Crystal record: InTaSi2 (R3m)

InTaSi2 was modelled from InVGe2 (R3m; itself made from SiC by substitution) by replacing V by Ta, then replacing Ge by Si.

How was it computed?
The geometry is from PBEsol (VASP, 500 eV cutoff) under symmetry constraints. Values from the machine-learned potential PET-OMat-S, r2SCAN (GPAW) and PBE (Quantum ESPRESSO) follow a separate relaxation.

Computing times, on virtual CPUs of a shared server
Method | k-points | One run
PBEsol (VASP) | 12×12×12 | not given
PBE (Quantum ESPRESSO) | 12×12×12 | 80 s on 4 CPUs
r2SCAN (GPAW) | 12×12×12 | not given
PET-OMat-S | n/a | under 1 s on 1 CPU
One run is the wall time to compute the 4-atom cell from scratch, at fixed geometry with those k-points, plus any analysis of its bands, orbitals and charges, which differs between methods.

The density of states is a broadened average over interpolated bands, and can be 20% or more from the value at the Fermi level itself. The Fermi velocity is from interpolated bands, which at times puts it 10 to 20% too low.

What does the calculation predict?
Property | Method and value
Formation energy (eV/atom) | PBEsol gives 0.156, PET-OMat-S gives 0.207, PBE gives 0.202
Volume per atom (Å³) | PBEsol gives 18.42, PET-OMat-S gives 19.01, r2SCAN gives 18.83, PBE gives 19.11
Bulk modulus (GPa) | PET-OMat-S gives 87
Density of states at E_F (states/eV per atom) | PBEsol gives 0.36, r2SCAN gives 0.35, PBE gives 0.37
Mean Fermi velocity (10⁵ m/s) | PBEsol gives 5.7, r2SCAN gives 5.8, PBE gives 5.5

It has no band gap in PBEsol.

What is known of its stability?
At 0 K, PET-OMat-S finds no imaginary vibration in a supercell of 64 atoms. In PBEsol it is unstable against its elements.

Where are the atoms?
The crystal is trigonal (R3m). Its primitive cell in JSON:
{"lattice_angstrom": [[1.7121, 2.9655, 0.0], [-1.7121, 2.9655, 0.0], [0.0, -1.977, 7.2563]], "species": ["Ta", "Si", "Si", "In"], "fractional": [[0.329, 0.329, 0.9871], [0.0683, 0.0683, 0.2049], [0.4598, 0.4598, 0.3793], [0.8929, 0.8929, 0.6787]]}